Relaxed structures: InSb

Films of InSb with (10-10) faces were cut to different thicknesses. Each has the bulk's composition, and bare surfaces. The in-plane lattice was held at the bulk's, and all atoms relaxed.

The (10-10) surface of InSb (P63mc), 4.0 Å film, relaxed in PBEsol (VASP):
4
Lattice="4.6028 0 0 0 7.5668 0 0 0 14.3282" pbc="T T F"
Sb 2.301 4.992 6.048
In 0 3.71 7.015
In 2.301 7.494 7.313
Sb 0 1.208 8.281

The (10-10) surface of InSb (P63mc), 8.0 Å film, relaxed in PBEsol (VASP):
8
Lattice="4.6028 0 0 0 7.5668 0 0 0 18.3127" pbc="T T F"
Sb 2.301 4.744 6.177
In 2.301 7.31 7.187
In 0 4.137 7.729
Sb 0 1.213 7.847
Sb 0 4.996 10.465
In 0 0.353 10.584
In 2.301 3.526 11.125
Sb 2.301 0.961 12.136

The (10-10) surface of InSb (P63mc), 12.0 Å film, relaxed in PBEsol (VASP):
12
Lattice="4.6028 0 0 0 7.5668 0 0 0 22.2973" pbc="T T F"
Sb 2.301 4.708 6.179
In 2.301 7.274 7.172
In 0 4.084 7.722
Sb 0 1.175 7.854
Sb 0 4.904 10.437
In 0 0.178 10.534
In 2.301 3.961 11.763
Sb 2.301 1.121 11.86
Sb 2.301 4.958 14.443
In 2.301 0.301 14.575
In 0 3.49 15.126
Sb 0 0.925 16.118

The (10-10) surface of InSb (P63mc), 15.9 Å film, relaxed in PBEsol (VASP):
16
Lattice="4.6028 0 0 0 7.5668 0 0 0 26.2819" pbc="T T F"
Sb 2.301 4.687 6.19
In 2.301 7.256 7.171
In 0 4.072 7.737
Sb 0 1.159 7.848
In 0 0.149 10.521
Sb 0 4.879 10.455
Sb 2.301 1.103 11.844
In 2.301 3.936 11.777
Sb 2.301 4.886 14.438
In 2.301 0.153 14.505
Sb 0 1.096 15.827
In 0 3.932 15.761
Sb 0 4.943 18.434
In 0 0.289 18.545
In 2.301 3.472 19.111
Sb 2.301 0.903 20.092
